Relaxed structures: La2ScZn3Ga4

In La2ScZn3Ga4, one Zn atom in 9 (4-fold site) was replaced by Ag, Sn or Au. All runs used one cell of 30 atoms, in which the atoms and the lattice relaxed.

La2ScZn3Ga4 (C222), relaxed in r2SCAN:
{"group": "C222", "cell": {"a": 6.14, "b": 6.141, "c": 10.972}, "sites": [["Ga", "2c", 0, 0.5, 0.5], ["Ga", "2d", 0, 0, 0.5], ["Ga", "4k", 0.25, 0.25, 0.1472], ["La", "4k", 0.25, 0.25, 0.7373], ["Sc", "2a", 0, 0, 0], ["Zn", "2b", 0, 0.5, 0], ["Zn", "4k", 0.25, 0.25, 0.3729]]}

La2ScZn3Ga4 (C222), relaxed in PBEsol:
{"group": "C222", "cell": {"a": 6.078, "b": 6.079, "c": 10.863}, "sites": [["Ga", "2c", 0, 0.5, 0.5], ["Ga", "2d", 0, 0, 0.5], ["Ga", "4k", 0.25, 0.25, 0.1477], ["La", "4k", 0.25, 0.25, 0.738], ["Sc", "2a", 0, 0, 0], ["Zn", "2b", 0, 0.5, 0], ["Zn", "4k", 0.25, 0.25, 0.3728]]}

La2ScZn3Ga4 (C222), relaxed in HISS:
{"group": "C222", "cell": {"a": 6.131, "b": 6.145, "c": 11.07}, "sites": [["Ga", "2c", 0, 0.5, 0.5], ["Ga", "2d", 0, 0, 0.5], ["Ga", "4k", 0.25, 0.25, 0.1471], ["La", "4k", 0.25, 0.25, 0.7374], ["Sc", "2a", 0, 0, 0], ["Zn", "2b", 0, 0.5, 0], ["Zn", "4k", 0.25, 0.25, 0.3713]]}

Ag substituting for Zn (4-fold site) in La2ScZn3Ga4 (C222), 1 in 9, relaxed in r2SCAN:
{"group": "C222", "cell": {"a": 6.138, "b": 18.37, "c": 11.056}, "sites": [["Ag", "2b", 0, 0.5, 0], ["Ga", "2c", 0, 0.5, 0.5], ["Ga", "2d", 0, 0, 0.5], ["Ga", "4h", 0, 0.1676, 0.5], ["Ga", "4h", 0, 0.3326, 0.5], ["Ga", "4k", 0.25, 0.25, 0.1467], ["Ga", "8l", 0.2445, 0.0845, 0.8498], ["La", "4k", 0.25, 0.25, 0.7367], ["La", "8l", 0.2476, 0.4172, 0.264], ["Sc", "2a", 0, 0, 0], ["Sc", "4g", 0, 0.3345, 0], ["Zn", "4g", 0, 0.1672, 0], ["Zn", "4k", 0.25, 0.25, 0.3713], ["Zn", "8l", 0.2487, 0.0839, 0.626]]}

Ag substituting for Zn (4-fold site) in La2ScZn3Ga4 (C222), 1 in 9, relaxed in PBEsol:
{"group": "C222", "cell": {"a": 6.072, "b": 18.177, "c": 10.955}, "sites": [["Ag", "2b", 0, 0.5, 0], ["Ga", "2c", 0, 0.5, 0.5], ["Ga", "2d", 0, 0, 0.5], ["Ga", "4h", 0, 0.1675, 0.5], ["Ga", "4h", 0, 0.3326, 0.5], ["Ga", "4k", 0.25, 0.25, 0.1474], ["Ga", "8l", 0.2453, 0.0843, 0.8495], ["La", "4k", 0.25, 0.25, 0.7373], ["La", "8l", 0.2477, 0.4171, 0.2634], ["Sc", "2a", 0, 0, 0], ["Sc", "4g", 0, 0.3343, 0], ["Zn", "4g", 0, 0.1671, 0], ["Zn", "4k", 0.25, 0.25, 0.3712], ["Zn", "8l", 0.249, 0.0839, 0.6263]]}

Ag substituting for Zn (4-fold site) in La2ScZn3Ga4 (C222), 1 in 9, relaxed in HSE06:
{"group": "C222", "cell": {"a": 6.156, "b": 18.398, "c": 11.185}, "sites": [["Ag", "2b", 0, 0.5, 0], ["Ga", "2c", 0, 0.5, 0.5], ["Ga", "2d", 0, 0, 0.5], ["Ga", "4h", 0, 0.1676, 0.5], ["Ga", "4h", 0, 0.3326, 0.5], ["Ga", "4k", 0.25, 0.25, 0.1466], ["Ga", "8l", 0.2449, 0.0842, 0.85], ["La", "4k", 0.25, 0.25, 0.7369], ["La", "8l", 0.2478, 0.4172, 0.2637], ["Sc", "2a", 0, 0, 0], ["Sc", "4g", 0, 0.3346, 0], ["Zn", "4g", 0, 0.1671, 0], ["Zn", "4k", 0.25, 0.25, 0.3696], ["Zn", "8l", 0.2488, 0.0839, 0.6278]]}

Ag substituting for Zn (4-fold site) in La2ScZn3Ga4 (C222), 1 in 9, relaxed in HISS:
{"group": "C222", "cell": {"a": 6.135, "b": 18.339, "c": 11.174}, "sites": [["Ag", "2b", 0, 0.5, 0], ["Ga", "2c", 0, 0.5, 0.5], ["Ga", "2d", 0, 0, 0.5], ["Ga", "4h", 0, 0.1677, 0.5], ["Ga", "4h", 0, 0.3325, 0.5], ["Ga", "4k", 0.25, 0.25, 0.1468], ["Ga", "8l", 0.2444, 0.0843, 0.8495], ["La", "4k", 0.25, 0.25, 0.7362], ["La", "8l", 0.2477, 0.4173, 0.2644], ["Sc", "2a", 0, 0, 0], ["Sc", "4g", 0, 0.3347, 0], ["Zn", "4g", 0, 0.1671, 0], ["Zn", "4k", 0.25, 0.25, 0.3697], ["Zn", "8l", 0.2486, 0.084, 0.6276]]}

Sn substituting for Zn (4-fold site) in La2ScZn3Ga4 (C222), 1 in 9, relaxed in r2SCAN:
{"group": "C222", "cell": {"a": 6.171, "b": 18.582, "c": 10.968}, "sites": [["Ga", "2c", 0, 0.5, 0.5], ["Ga", "2d", 0, 0, 0.5], ["Ga", "4h", 0, 0.1672, 0.5], ["Ga", "4h", 0, 0.3325, 0.5], ["Ga", "4k", 0.25, 0.25, 0.1486], ["Ga", "8l", 0.2383, 0.0875, 0.8485], ["La", "4k", 0.25, 0.25, 0.7339], ["La", "8l", 0.2494, 0.4162, 0.2688], ["Sc", "2a", 0, 0, 0], ["Sc", "4g", 0, 0.3313, 0], ["Sn", "2b", 0, 0.5, 0], ["Zn", "4g", 0, 0.1675, 0], ["Zn", "4k", 0.25, 0.25, 0.3744], ["Zn", "8l", 0.2493, 0.4167, 0.6229]]}

Sn substituting for Zn (4-fold site) in La2ScZn3Ga4 (C222), 1 in 9, relaxed in PBEsol:
{"group": "C222", "cell": {"a": 6.109, "b": 18.378, "c": 10.871}, "sites": [["Ga", "2c", 0, 0.5, 0.5], ["Ga", "2d", 0, 0, 0.5], ["Ga", "4h", 0, 0.1673, 0.5], ["Ga", "4h", 0, 0.3324, 0.5], ["Ga", "4k", 0.25, 0.25, 0.1488], ["Ga", "8l", 0.2374, 0.0877, 0.8475], ["La", "4k", 0.25, 0.25, 0.7356], ["La", "8l", 0.249, 0.4164, 0.2672], ["Sc", "2a", 0, 0, 0], ["Sc", "4g", 0, 0.3318, 0], ["Sn", "2b", 0, 0.5, 0], ["Zn", "4g", 0, 0.1676, 0], ["Zn", "4k", 0.25, 0.25, 0.3738], ["Zn", "8l", 0.2494, 0.4167, 0.6229]]}

Sn substituting for Zn (4-fold site) in La2ScZn3Ga4 (C222), 1 in 9, relaxed in HSE06:
{"group": "C222", "cell": {"a": 6.181, "b": 18.606, "c": 11.086}, "sites": [["Ga", "2c", 0, 0.5, 0.5], ["Ga", "2d", 0, 0, 0.5], ["Ga", "4h", 0, 0.1669, 0.5], ["Ga", "4h", 0, 0.3327, 0.5], ["Ga", "4k", 0.25, 0.25, 0.1484], ["Ga", "8l", 0.2392, 0.0873, 0.8492], ["La", "4k", 0.25, 0.25, 0.7347], ["La", "8l", 0.2495, 0.4162, 0.2673], ["Sc", "2a", 0, 0, 0], ["Sc", "4g", 0, 0.3313, 0], ["Sn", "2b", 0, 0.5, 0], ["Zn", "4g", 0, 0.1674, 0], ["Zn", "4k", 0.25, 0.25, 0.3728], ["Zn", "8l", 0.249, 0.4169, 0.6249]]}

Sn substituting for Zn (4-fold site) in La2ScZn3Ga4 (C222), 1 in 9, relaxed in HISS:
{"group": "C222", "cell": {"a": 6.161, "b": 18.547, "c": 11.06}, "sites": [["Ga", "2c", 0, 0.5, 0.5], ["Ga", "2d", 0, 0, 0.5], ["Ga", "4h", 0, 0.1667, 0.5], ["Ga", "4h", 0, 0.3329, 0.5], ["Ga", "4k", 0.25, 0.25, 0.1488], ["Ga", "8l", 0.2397, 0.0871, 0.8494], ["La", "4k", 0.25, 0.25, 0.7339], ["La", "8l", 0.2495, 0.4162, 0.2678], ["Sc", "2a", 0, 0, 0], ["Sc", "4g", 0, 0.331, 0], ["Sn", "2b", 0, 0.5, 0], ["Zn", "4g", 0, 0.1672, 0], ["Zn", "4k", 0.25, 0.25, 0.3732], ["Zn", "8l", 0.2489, 0.417, 0.625]]}

Au substituting for Zn (4-fold site) in La2ScZn3Ga4 (C222), 1 in 9, relaxed in r2SCAN:
{"group": "C222", "cell": {"a": 6.125, "b": 18.333, "c": 11.051}, "sites": [["Au", "2b", 0, 0.5, 0], ["Ga", "2c", 0, 0.5, 0.5], ["Ga", "2d", 0, 0, 0.5], ["Ga", "4h", 0, 0.1679, 0.5], ["Ga", "4h", 0, 0.3321, 0.5], ["Ga", "4k", 0.25, 0.25, 0.1451], ["Ga", "8l", 0.2436, 0.0842, 0.8492], ["La", "4k", 0.25, 0.25, 0.738], ["La", "8l", 0.2469, 0.4174, 0.2631], ["Sc", "2a", 0, 0, 0], ["Sc", "4g", 0, 0.3366, 0], ["Zn", "4g", 0, 0.1675, 0], ["Zn", "4k", 0.25, 0.25, 0.37], ["Zn", "8l", 0.249, 0.084, 0.6256]]}

Au substituting for Zn (4-fold site) in La2ScZn3Ga4 (C222), 1 in 9, relaxed in PBEsol:
{"group": "C222", "cell": {"a": 6.062, "b": 18.147, "c": 10.951}, "sites": [["Au", "2b", 0, 0.5, 0], ["Ga", "2c", 0, 0.5, 0.5], ["Ga", "2d", 0, 0, 0.5], ["Ga", "4h", 0, 0.1678, 0.5], ["Ga", "4h", 0, 0.3321, 0.5], ["Ga", "4k", 0.25, 0.25, 0.1458], ["Ga", "8l", 0.2441, 0.084, 0.849], ["La", "4k", 0.25, 0.25, 0.7386], ["La", "8l", 0.2471, 0.4173, 0.2626], ["Sc", "2a", 0, 0, 0], ["Sc", "4g", 0, 0.3362, 0], ["Zn", "4g", 0, 0.1674, 0], ["Zn", "4k", 0.25, 0.25, 0.3698], ["Zn", "8l", 0.2491, 0.084, 0.626]]}

Au substituting for Zn (4-fold site) in La2ScZn3Ga4 (C222), 1 in 9, relaxed in HSE06:
{"group": "C222", "cell": {"a": 6.141, "b": 18.355, "c": 11.177}, "sites": [["Au", "2b", 0, 0.5, 0], ["Ga", "2c", 0, 0.5, 0.5], ["Ga", "2d", 0, 0, 0.5], ["Ga", "4h", 0, 0.1677, 0.5], ["Ga", "4h", 0, 0.3322, 0.5], ["Ga", "4k", 0.25, 0.25, 0.1451], ["Ga", "8l", 0.2446, 0.0838, 0.8498], ["La", "4k", 0.25, 0.25, 0.7382], ["La", "8l", 0.2472, 0.4175, 0.2625], ["Sc", "2a", 0, 0, 0], ["Sc", "4g", 0, 0.3366, 0], ["Zn", "4g", 0, 0.1674, 0], ["Zn", "4k", 0.25, 0.25, 0.3684], ["Zn", "8l", 0.2491, 0.0839, 0.6277]]}

Au substituting for Zn (4-fold site) in La2ScZn3Ga4 (C222), 1 in 9, relaxed in HISS:
{"group": "C222", "cell": {"a": 6.12, "b": 18.296, "c": 11.16}, "sites": [["Au", "2b", 0, 0.5, 0], ["Ga", "2c", 0, 0.5, 0.5], ["Ga", "2d", 0, 0, 0.5], ["Ga", "4h", 0, 0.1677, 0.5], ["Ga", "4h", 0, 0.3322, 0.5], ["Ga", "4k", 0.25, 0.25, 0.1455], ["Ga", "8l", 0.2445, 0.0838, 0.8495], ["La", "4k", 0.25, 0.25, 0.7376], ["La", "8l", 0.2472, 0.4175, 0.2631], ["Sc", "2a", 0, 0, 0], ["Sc", "4g", 0, 0.3366, 0], ["Zn", "4g", 0, 0.1674, 0], ["Zn", "4k", 0.25, 0.25, 0.3686], ["Zn", "8l", 0.249, 0.0839, 0.6275]]}
